Relaxed structures: MnPt3Cu

Films of MnPt3Cu with (001) faces were cut to different thicknesses. Each has the bulk's composition, and bare surfaces. Indices refer to the conventional cell of the ordered crystal (Cmcm). On the tetragonal axes of the simpler crystal in which Mn and Cu aren't told apart, (001) is of the type {110}. The in-plane lattice was held at the bulk's, and all atoms relaxed.

MnPt3Cu (Cmcm), spin-polarized, not the ground state, relaxed in PBEsol:
{"group": "Cmcm", "cell": {"a": 3.88, "b": 18.469, "c": 3.862}, "sites": [["Cu", "4c", 0, 0.3486, 0.25], ["Mn", "4c", 0, 0.1524, 0.25], ["Pt", "4c", 0, 0.0558, 0.75], ["Pt", "4c", 0, 0.2503, 0.75], ["Pt", "4c", 0, 0.445, 0.75]]}

The (001) surface of MnPt3Cu (Cmcm), 3.9 Å film, spin-polarized, not the ground state, relaxed in r2SCAN:
10
Lattice="9.5789 0.0048 0 -0.8035 3.8355 0 0 0 14.9285" pbc="T T F"
Mn 6.034 3.266 6.259
Pt 8.286 1.736 6.443
Pt 1.076 0.225 6.65
Pt 4.312 0.903 6.611
Cu 2.329 2.49 6.66
Cu 6.446 1.35 8.268
Pt 4.463 2.937 8.317
Pt 7.7 3.615 8.279
Pt 0.489 2.104 8.486
Mn 2.741 0.574 8.669

The (001) surface of MnPt3Cu (Cmcm), 3.9 Å film, spin-polarized, not the ground state, relaxed in PBEsol:
10
Lattice="9.4365 -0.0052 0 -0.7955 3.7974 0 0 0 14.9285" pbc="T T F"
Pt 4.486 0.94 6.537
Pt 8.06 1.688 6.541
Cu 2.358 2.476 6.522
Mn 5.885 3.215 6.46
Pt 1 0.209 6.566
Cu 6.283 1.316 8.406
Pt 0.581 2.104 8.388
Pt 4.155 2.852 8.391
Pt 7.641 3.583 8.363
Mn 2.756 0.577 8.468

The (001) surface of MnPt3Cu (Cmcm), 5.8 Å film, spin-polarized, not the ground state, relaxed in r2SCAN:
15
Lattice="9.5789 0.0048 0 -0.8035 3.8355 0 0 0 16.8571" pbc="T T F"
Mn 5.987 3.256 6.394
Pt 4.527 0.948 6.532
Cu 2.393 2.503 6.458
Pt 1.002 0.21 6.554
Pt 8.232 1.725 6.594
Mn 2.801 0.587 8.429
Cu 6.361 1.333 8.429
Pt 0.67 2.142 8.429
Pt 4.224 2.887 8.429
Pt 7.681 3.611 8.429
Pt 1.002 0.21 10.303
Pt 4.527 0.948 10.325
Pt 8.232 1.725 10.263
Cu 2.393 2.503 10.399
Mn 5.987 3.256 10.463

The (001) surface of MnPt3Cu (Cmcm), 5.8 Å film, spin-polarized, not the ground state, relaxed in PBEsol:
15
Lattice="9.4365 -0.0052 0 -0.7955 3.7974 0 0 0 16.8571" pbc="T T F"
Mn 5.899 3.218 6.444
Pt 4.485 0.94 6.546
Cu 2.356 2.476 6.462
Pt 0.985 0.206 6.567
Pt 8.074 1.691 6.575
Mn 2.756 0.577 8.429
Cu 6.275 1.315 8.429
Pt 0.651 2.118 8.429
Pt 4.134 2.848 8.429
Pt 7.594 3.573 8.429
Pt 0.985 0.206 10.29
Pt 4.485 0.94 10.311
Pt 8.074 1.691 10.282
Cu 2.356 2.476 10.395
Mn 5.899 3.218 10.413

The (001) surface of MnPt3Cu (Cmcm), 7.7 Å film, spin-polarized, not the ground state, relaxed in r2SCAN:
20
Lattice="9.5789 0.0048 0 -0.8035 3.8355 0 0 0 18.7856" pbc="T T F"
Mn 5.981 3.255 6.388
Pt 4.498 0.942 6.507
Cu 2.359 2.496 6.488
Pt 1.035 0.217 6.572
Pt 8.24 1.726 6.564
Cu 6.357 1.332 8.347
Pt 4.193 2.88 8.408
Pt 7.721 3.619 8.402
Mn 2.812 0.589 8.451
Pt 0.635 2.135 8.475
Pt 8.14 1.705 10.31
Mn 5.963 3.251 10.335
Pt 1.054 0.221 10.383
Pt 4.583 0.96 10.378
Cu 2.418 2.509 10.439
Pt 0.535 2.114 12.222
Pt 7.741 3.624 12.213
Cu 6.416 1.344 12.298
Pt 4.278 2.898 12.279
Mn 2.794 0.585 12.398

The (001) surface of MnPt3Cu (Cmcm), 7.7 Å film, spin-polarized, not the ground state, relaxed in PBEsol:
20
Lattice="9.4365 -0.0052 0 -0.7955 3.7974 0 0 0 18.7856" pbc="T T F"
Mn 5.898 3.218 6.449
Pt 4.467 0.936 6.539
Cu 2.329 2.47 6.492
Pt 0.982 0.206 6.576
Pt 8.072 1.691 6.559
Mn 2.758 0.578 8.422
Cu 6.272 1.314 8.385
Pt 4.121 2.845 8.427
Pt 7.604 3.575 8.428
Pt 0.623 2.113 8.457
Pt 8.018 1.68 10.329
Pt 1.037 0.217 10.358
Pt 4.52 0.947 10.358
Cu 2.369 2.478 10.4
Mn 5.883 3.214 10.363
Pt 0.569 2.101 12.227
Pt 4.174 2.856 12.247
Pt 7.659 3.587 12.21
Mn 2.743 0.575 12.337
Cu 6.312 1.322 12.294
